Relaxed structures: LiMg14Sn

One point defect at a time was put into LiMg14Sn: Mg vacancy (site 6 of 7); Li-on-Mg antisite (site 7 of 7). The perfect cell has 32 atoms. Its lattice was held, and the atoms relaxed.

LiMg14Sn (Amm2), relaxed in r2SCAN:
{"group": "Amm2", "cell": {"a": 10.225, "b": 6.338, "c": 11.008}, "sites": [["Li", "2b", 0.5, 0, 0.3335], ["Mg", "2a", 0, 0, 0.3331], ["Mg", "2a", 0, 0, 0.8327], ["Mg", "4c", 0.2494, 0, 0.1668], ["Mg", "4c", 0.2512, 0, 0.6654], ["Mg", "4d", 0, 0.2497, 0.5818], ["Mg", "4e", 0.5, 0.2471, 0.0864], ["Mg", "8f", 0.2533, 0.2478, 0.4162], ["Sn", "2b", 0.5, 0, 0.8347]]}

LiMg14Sn (Amm2), relaxed in r2SCAN+rVV10:
{"group": "Amm2", "cell": {"a": 10.206, "b": 6.326, "c": 10.981}, "sites": [["Li", "2b", 0.5, 0, 0.3337], ["Mg", "2a", 0, 0, 0.3332], ["Mg", "2a", 0, 0, 0.8328], ["Mg", "4c", 0.2495, 0, 0.1668], ["Mg", "4c", 0.2513, 0, 0.6654], ["Mg", "4d", 0, 0.2497, 0.5819], ["Mg", "4e", 0.5, 0.2473, 0.0864], ["Mg", "8f", 0.2534, 0.2478, 0.4162], ["Sn", "2b", 0.5, 0, 0.8347]]}

A neutral Mg vacancy (site 6 of 7) in LiMg14Sn (Amm2), 32-atom cell, relaxed in r2SCAN:
31
Lattice="0 -6.3375 0 10.2246 0 0 0 0 11.0084" pbc="T T T"
Mg 7.637 -4.746 0.925
Mg 7.637 -1.591 0.925
Mg 2.609 -4.749 0.978
Mg 2.609 -1.588 0.978
Li 5.108 -3.169 1.837
Sn 5.104 0 1.822
Mg 0.006 -3.169 1.855
Mg 0.025 0 1.871
Mg 2.523 -3.169 3.67
Mg 7.664 -3.169 3.678
Mg 7.651 0 3.685
Mg 5.045 -4.764 4.509
Mg 5.045 -1.574 4.509
Mg 0.024 -4.77 4.586
Mg 0.024 -1.568 4.586
Mg 2.592 -4.778 6.403
Mg 7.625 -4.766 6.409
Mg 2.592 -1.56 6.403
Mg 7.625 -1.571 6.409
Mg 0.006 -3.169 7.34
Sn 5.132 -3.169 7.324
Li 5.107 0 7.321
Mg 10.222 0 7.339
Mg 2.579 -3.169 9.19
Mg 7.667 -3.169 9.183
Mg 2.546 0 9.187
Mg 7.688 0 9.159
Mg 0.009 -4.754 10.125
Mg 5.124 -4.77 10.06
Mg 0.009 -1.583 10.125
Mg 5.124 -1.567 10.06

A neutral Mg vacancy (site 6 of 7) in LiMg14Sn (Amm2), 32-atom cell, relaxed in PBEsol:
31
Lattice="0 -6.3379 0 10.1954 0 0 0 0 10.9866" pbc="T T T"
Mg 7.613 -4.746 0.926
Mg 7.613 -1.592 0.926
Mg 2.6 -4.753 0.986
Mg 2.6 -1.585 0.986
Mg 0.003 -3.169 1.848
Li 5.091 -3.169 1.833
Sn 5.089 0 1.82
Mg 0.029 0 1.865
Mg 2.527 -3.169 3.661
Mg 7.635 -3.169 3.671
Mg 7.632 0 3.677
Mg 5.028 -4.767 4.497
Mg 5.028 -1.571 4.497
Mg 0.034 -4.772 4.571
Mg 0.034 -1.566 4.571
Mg 2.586 -4.781 6.388
Mg 7.603 -4.767 6.397
Mg 2.586 -1.557 6.388
Mg 7.603 -1.571 6.397
Mg 0.006 -3.169 7.322
Sn 5.118 -3.169 7.309
Li 5.092 0 7.307
Mg 10.192 0 7.325
Mg 7.656 0 9.142
Mg 2.57 -3.169 9.174
Mg 7.642 -3.169 9.166
Mg 2.545 0 9.168
Mg 5.106 -4.77 10.042
Mg 5.106 -1.568 10.042
Mg 0.008 -4.756 10.103
Mg 0.008 -1.582 10.103

A neutral Li-on-Mg antisite (site 7 of 7) in LiMg14Sn (Amm2), 32-atom cell, relaxed in r2SCAN:
32
Lattice="0 -6.3375 0 10.2246 0 0 0 0 11.0084" pbc="T T T"
Mg 2.589 -4.746 0.906
Mg 7.63 -4.739 0.918
Mg 2.589 -1.592 0.906
Mg 7.63 -1.599 0.918
Li 5.113 -3.169 1.829
Mg 10.221 -3.169 1.834
Sn 5.118 0 1.816
Mg 10.222 0 1.84
Mg 2.551 -3.169 3.668
Mg 7.675 -3.169 3.664
Mg 2.572 0 3.686
Mg 7.657 0 3.682
Mg 0 -4.756 4.607
Mg 5.118 -4.736 4.559
Mg 0 -1.581 4.607
Mg 5.118 -1.602 4.559
Mg 2.593 -4.773 6.45
Mg 7.644 -4.769 6.424
Mg 2.593 -1.565 6.45
Mg 7.644 -1.568 6.424
Mg 0.002 -3.169 7.35
Sn 5.115 -3.169 7.327
Li 5.123 0 7.331
Mg 0.024 0 7.356
Mg 2.562 -3.169 9.189
Mg 7.65 -3.169 9.191
Li 2.513 0 9.187
Mg 7.675 0 9.171
Mg 5.089 -4.781 10.043
Mg 5.089 -1.557 10.043
Mg 0.011 -4.759 10.101
Mg 0.011 -1.578 10.101

A neutral Li-on-Mg antisite (site 7 of 7) in LiMg14Sn (Amm2), 32-atom cell, relaxed in PBEsol:
32
Lattice="0 -6.3379 0 10.1954 0 0 0 0 10.9866" pbc="T T T"
Mg 2.583 -4.746 0.906
Mg 7.606 -4.737 0.918
Mg 2.583 -1.592 0.906
Mg 7.606 -1.601 0.918
Li 5.099 -3.169 1.826
Mg 10.191 -3.169 1.829
Sn 5.103 0 1.815
Mg 10.192 0 1.835
Mg 2.553 -3.169 3.658
Mg 7.646 -3.169 3.653
Mg 2.564 0 3.679
Mg 7.635 0 3.673
Mg 5.103 -4.737 4.549
Mg 5.103 -1.601 4.549
Mg 0.001 -4.755 4.595
Mg 0.001 -1.583 4.595
Mg 2.588 -4.776 6.445
Mg 7.622 -4.771 6.414
Mg 2.588 -1.562 6.445
Mg 7.622 -1.567 6.414
Mg 0.002 -3.169 7.332
Sn 5.104 -3.169 7.312
Mg 0.025 0 7.342
Li 5.108 0 7.317
Mg 2.554 -3.169 9.172
Mg 7.628 -3.169 9.174
Li 2.511 0 9.169
Mg 7.644 0 9.15
Mg 5.071 -4.783 10.021
Mg 5.071 -1.555 10.021
Mg 0.012 -4.762 10.078
Mg 0.012 -1.576 10.078

A neutral Li-on-Mg antisite (site 7 of 7) in LiMg14Sn (Amm2), 32-atom cell, relaxed in r2SCAN+rVV10:
32
Lattice="0 -6.3264 0 10.2056 0 0 0 0 10.9815" pbc="T T T"
Mg 2.585 -4.738 0.904
Mg 7.614 -4.731 0.916
Mg 2.585 -1.588 0.904
Mg 7.614 -1.596 0.916
Li 5.103 -3.163 1.825
Mg 10.202 -3.163 1.829
Sn 5.109 0 1.814
Mg 10.203 0 1.835
Mg 2.548 -3.163 3.658
Mg 7.66 -3.163 3.654
Mg 2.567 0 3.677
Mg 7.643 0 3.672
Mg 5.109 -4.729 4.549
Mg 5.109 -1.598 4.549
Mg 0.001 -4.748 4.595
Mg 0.001 -1.579 4.595
Mg 2.589 -4.765 6.436
Mg 7.629 -4.761 6.41
Mg 2.589 -1.562 6.436
Mg 7.629 -1.565 6.41
Mg 0.002 -3.163 7.33
Sn 5.106 -3.163 7.309
Mg 0.024 0 7.338
Li 5.114 0 7.314
Mg 7.659 0 9.148
Mg 2.557 -3.163 9.165
Mg 7.636 -3.163 9.167
Li 2.509 0 9.164
Mg 5.079 -4.772 10.019
Mg 5.079 -1.555 10.019
Mg 0.012 -4.751 10.075
Mg 0.012 -1.575 10.075
